Cubic HfTaFe4 from first principles

The starting structure is a calculated one from the Alexandria database (agm001174869).

Method
The geometry is from r2SCAN (our DFT code, 500 eV cutoff) under symmetry constraints. Single-point runs followed with MS-PBEl (VASP). Values from PBEsol (our DFT code) and the machine-learned potential MACE-MPA-0 follow a separate relaxation.

Computing times, on virtual CPUs of a shared AMD EPYC server
Method | k-points | One run
r2SCAN (our DFT code) | 9×9×9 | 87 s on 1 CPU
r2SCAN (VASP) | 9×9×9 | not given
PBEsol (our DFT code) | 9×9×9 | 50 s on 1 CPU
MS-PBEl (VASP) | 9×9×9 | not given
r2SCAN+rVV10 (our DFT code) | 9×9×9 | 51 s on 1 CPU
HSE06 (our DFT code) | 9×9×9 | 2.2 min on 16 CPUs
HISS (our DFT code) | 9×9×9 | 1.7 min on 16 CPUs
MACE-MPA-0 | n/a | under 1 s on 1 CPU
PBEsol+DMFT (w2dynamics) | 8×8×8 | not given
One run is the wall time to compute the 6-atom cell from scratch, at fixed geometry with those k-points, plus any analysis of its bands, orbitals and charges, which differs between methods. DMFT's k-points and times are for primitive cells, which can have fewer atoms, and one run covers its bands and all the iterations of its loop.

r2SCAN tends to overstate a metal's moments. MS-PBEl is a meta-GGA “made simple”, meant for molecules on metals. The density of states is a broadened average over interpolated bands, and can be 20% or more from the value at the Fermi level itself. The spins were started parallel, and another order may lie lower. The k-mesh alone can make changes of about 3% in the density of states, so its trend here is hardly resolved.

Structure
The crystal is cubic (F-43m). Its primitive cell in extended XYZ format, in Å:
6
Lattice="0 3.4692 3.4692 3.4692 0 3.4692 3.4692 3.4692 0" pbc="T T T"
Fe 4.335 2.603 4.335
Fe 4.335 4.335 2.603
Fe 2.603 2.603 2.603
Fe 2.603 4.335 4.335
Hf 0 0 0
Ta 5.204 5.204 5.204

Stability
At 0 K, PBEsol finds no imaginary vibration at the zone centre.

Properties
Method | Formation energy (eV/atom) | Bulk modulus (GPa) | Density of states within 0.4 eV of E_F (states/eV per atom) | Shear modulus (GPa)
r2SCAN | −0.156 | n/a | 0.68 | n/a
PBEsol | −0.294 | 204 | 1.08 | 90
MACE-MPA-0 | −0.267 | 181 | n/a | 68
MS-PBEl | n/a | n/a | 0.75 | n/a

The hybrid HISS in our DFT code disagrees on the density of states within 0.4 eV of E_F, giving 0.33 states/eV per atom. The hybrid HSE06 in our DFT code disagrees on the density of states within 0.4 eV of E_F, giving 0.39 states/eV per atom.